Relaxed structures: WP

The crystal structure of WP was changed from Pnma to I41md, wurtzite, WC type or NiAs type. The composition was held, and the atoms and the lattice relaxed within each structure's symmetry.

WP (Pnma), relaxed in optB88-vdW (VASP):
{"group": "Pnma", "cell": {"a": 5.812, "b": 3.293, "c": 6.226}, "sites": [["P", "4c", 0.1876, 0.25, 0.432], ["W", "4c", 0.0148, 0.25, 0.8126]]}

WP (Pnma), relaxed in r2SCAN-L (VASP):
{"group": "Pnma", "cell": {"a": 5.806, "b": 3.288, "c": 6.195}, "sites": [["P", "4c", 0.1891, 0.25, 0.4313], ["W", "4c", 0.0147, 0.25, 0.8126]]}

WP (I41md), relaxed in optB88-vdW (VASP):
{"group": "I4_1md", "cell": {"a": 3.244, "c": 11.257}, "sites": [["P", "4a", 0, 0, 0.5825], ["W", "4a", 0, 0, 0.0001]]}

WP (I41md), relaxed in r2SCAN-L (VASP):
{"group": "I4_1md", "cell": {"a": 3.233, "c": 11.216}, "sites": [["P", "4a", 0, 0, 0.5824], ["W", "4a", 0, 0, 0.0002]]}

WP (P63/mmc), started as wurtzite, unstable to distortion according to a learned potential, relaxed in optB88-vdW (VASP):
{"group": "P6_3/mmc", "cell": {"a": 4.099, "c": 4.974}, "sites": [["P", "2c", "1/3", "2/3", 0.25], ["W", "2d", "1/3", "2/3", 0.75]]}

WP (P63/mmc), started as wurtzite, unstable to distortion according to a learned potential, relaxed in r2SCAN-L (VASP):
{"group": "P6_3/mmc", "cell": {"a": 4.084, "c": 4.947}, "sites": [["P", "2c", "1/3", "2/3", 0.25], ["W", "2d", "1/3", "2/3", 0.75]]}

WP (P-6m2), relaxed in optB88-vdW (VASP):
{"group": "P-6m2", "cell": {"a": 3.257, "c": 3.22}, "sites": [["P", "1b", 0, 0, 0.5], ["W", "1e", "2/3", "1/3", 0]]}

WP (P63/mmc), started as NiAs type, relaxed in optB88-vdW (VASP):
{"group": "P6_3/mmc", "cell": {"a": 3.244, "c": 6.484}, "sites": [["P", "2c", "1/3", "2/3", 0.25], ["W", "2a", 0, 0, 0]]}

WP (P63/mmc), started as NiAs type, relaxed in r2SCAN-L (VASP):
{"group": "P6_3/mmc", "cell": {"a": 3.236, "c": 6.45}, "sites": [["P", "2c", "1/3", "2/3", 0.25], ["W", "2a", 0, 0, 0]]}
